Relaxed structures: Na3Li2F5

A uniaxial stress strained Na3Li2F5 along [0001]. Positive strain is tensile. Indices refer to the conventional cell of the ordered crystal (R-3m). On the cubic axes of the simpler crystal in which Li and Na aren't told apart, [0001] is of the type <111>. The atoms and the rest of the lattice relaxed, so that the only stress is the imposed one.

Na3Li2F5 (R-3m), +1.5% uniaxial strain along [0001], relaxed in PBEsol (VASP):
{"group": "R-3m", "cell": {"a": 3.083, "c": 38.941}, "sites": [["F", "3a", 0, 0, 0], ["F", "6c", 0, 0, 0.2029], ["F", "6c", 0, 0, 0.4057], ["Li", "6c", 0, 0, 0.1014], ["Na", "3b", 0, 0, 0.5], ["Na", "6c", 0, 0, 0.2972]]}

Na3Li2F5 (R-3m), +3% uniaxial strain along [0001], relaxed in PBEsol (VASP):
{"group": "R-3m", "cell": {"a": 3.073, "c": 39.517}, "sites": [["F", "3a", 0, 0, 0], ["F", "6c", 0, 0, 0.2029], ["F", "6c", 0, 0, 0.4056], ["Li", "6c", 0, 0, 0.1014], ["Na", "3b", 0, 0, 0.5], ["Na", "6c", 0, 0, 0.2972]]}

Na3Li2F5 (R-3m), +4.5% uniaxial strain along [0001], relaxed in PBEsol (VASP):
{"group": "R-3m", "cell": {"a": 3.064, "c": 40.092}, "sites": [["F", "3a", 0, 0, 0], ["F", "6c", 0, 0, 0.2028], ["F", "6c", 0, 0, 0.4055], ["Li", "6c", 0, 0, 0.1014], ["Na", "3b", 0, 0, 0.5], ["Na", "6c", 0, 0, 0.2973]]}

Na3Li2F5 (R-3m), +4.5% uniaxial strain along [0001], other dimensions held, relaxed in PBEsol (VASP):
{"group": "R-3m", "cell": {"a": 3.094, "c": 40.092}, "sites": [["F", "3a", 0, 0, 0], ["F", "6c", 0, 0, 0.2028], ["F", "6c", 0, 0, 0.4054], ["Li", "6c", 0, 0, 0.1013], ["Na", "3b", 0, 0, 0.5], ["Na", "6c", 0, 0, 0.2973]]}
